MgNbPd6 (P4/mmm)

MgNbPd6 was modelled from MgWPd6 (P4/mmm) by replacing W by Nb.

How was it computed?
The geometry is from r2SCAN (our DFT code, 500 eV cutoff) under symmetry constraints. Values from the hybrid HSE06 (our DFT code) and PBEsol (our DFT code) follow a separate relaxation.

Computing times, on virtual CPUs of a shared AMD EPYC server
Method | k-points | One run
r2SCAN (our DFT code) | 9×9×5 | 34 s on 1 CPU
PBEsol (our DFT code) | 9×9×5 | 32 s on 1 CPU
LAK (VASP) | 9×9×5 | not given
HSE06 (our DFT code) | 7×7×4 | 56 s on 4 CPUs
One run is the wall time to compute the 8-atom cell from scratch, at fixed geometry with those k-points, plus any analysis of its bands, orbitals and charges, which differs between methods.

The resistivity is only the part that phonons cause in a perfect, ordered crystal, by the Boltzmann equation with harmonic phonons and no thermal expansion. In tests, half of 74 compounds measured 1.1 to 2 times r2SCAN's value, or 1.2 to 2.1 times PBEsol's, in part from their defects. A quarter measured more, carbides often several times as much, and a few about a third less than was computed. The mean over directions is the inverse of the mean conductivity, and is near a polycrystal's value. HSE06 tends to make a metal's bands too wide and its moments too large, so a GGA is often nearer to measurement. The density of states is a broadened average over interpolated bands, and can be 20% or more from the value at the Fermi level itself.

What does the calculation predict?
Property | Method and value
Formation energy (eV/atom) | r2SCAN gives −0.527, HSE06 gives −0.658, PBEsol gives −0.535
Volume per atom (Å³) | r2SCAN gives 15.21, HSE06 gives 15.20, PBEsol gives 14.92
Resistivity from phonons at 300 K (mean over directions), in μΩ cm | r2SCAN gives 15.9, PBEsol gives 17.2
Bulk modulus (GPa) | PBEsol gives 181
Density of states at E_F (states/eV per atom) | r2SCAN gives 0.39, HSE06 gives 0.21, PBEsol gives 0.45

It has no band gap in r2SCAN, and the states at the Fermi level are mainly Pd d. It has none in HSE06 either. LAK in the program VASP disagrees on the volume per atom, giving 16.31 Å³.

What is known of its stability?
At 0 K, r2SCAN finds no imaginary vibration in a supercell of 144 atoms.

Where are the atoms?
Tetragonal, P4/mmm (No. 123), with a = 3.941 Å, c = 7.835 Å
Mg 1a (0, 0, 0)
Pd 1c (1/2, 1/2, 0), 1d (1/2, 1/2, 1/2), 4i (0, 1/2, 0.256)
Nb 1b (0, 0, 1/2)